Trigonal BaSr2Al3Ge3H3 from first principles

BaSr2Al3Ge3H3 was built from BaAlGeH (P3m1) by replacing 66.7% of the Ba by Sr in an ordered pattern.

PBEsol: plane-wave DFT (VASP), gave the structure
PET-OMAD-S: machine-learned potential, relaxed for itself

Computing times, on virtual CPUs of a shared server
Method | k-points | One run
PBEsol (VASP) | 4×4×4 | 2.6 min on 1 CPU
PET-OMAD-S | n/a | under 1 s on 1 CPU
One run is the wall time to compute the 12-atom cell from scratch, at fixed geometry with those k-points, plus any analysis of its bands, orbitals and charges, which differs between methods.

The thermal expansion is from quasi-harmonic theory to first order, for the perfect crystal. Against 85 measured crystals, PBEsol's mean coefficient was typically 8% off in insulators and 12% in metals, mostly too low, and one time in ten a quarter off or more. The phonons were computed in supercells, with k-meshes of their own. The learned potential's expansion is only a rough guide: typically 10% off PBEsol's, and at times a third or more. A review of the runs doubts the band gap, as the k-points may have missed a band edge, or a crossing of bands.

The crystal is trigonal (R3). Its primitive cell in extended XYZ format, in Å:
12
Lattice="4.2645 0 4.9317 -2.1322 3.6932 4.9317 -2.1322 -3.6932 4.9317" pbc="T T T"
H 0.014 -0.073 4.894
H 0.056 0.049 9.825
H 2.062 -3.669 9.825
Al 0.006 -0.03 3.142
Al 0.023 0.02 8.074
Al -0.029 0.01 13.005
Ge -0.015 -2.436 7.602
Ge 2.162 1.231 7.602
Ge -2.147 1.205 7.602
Sr -2.132 -1.231 5.404
Sr 2.132 -1.231 5.412
Ba 0 2.462 5.388

Property | Method and value
Band gap (eV) | PBEsol gives 0.66
Formation energy (eV/atom) | PBEsol gives −0.553, PET-OMAD-S gives −0.546
Volume per atom (Å³) | PBEsol gives 19.42, PET-OMAD-S gives 19.43
Mean linear thermal expansion coefficient at 300 K (10⁻⁶/K) | PBEsol gives 13.5, PET-OMAD-S gives 17.5

In PBEsol the gap is indirect; the valence edge is mainly Ge p and H s.

At 0 K, PBEsol finds no imaginary vibration at the zone centre.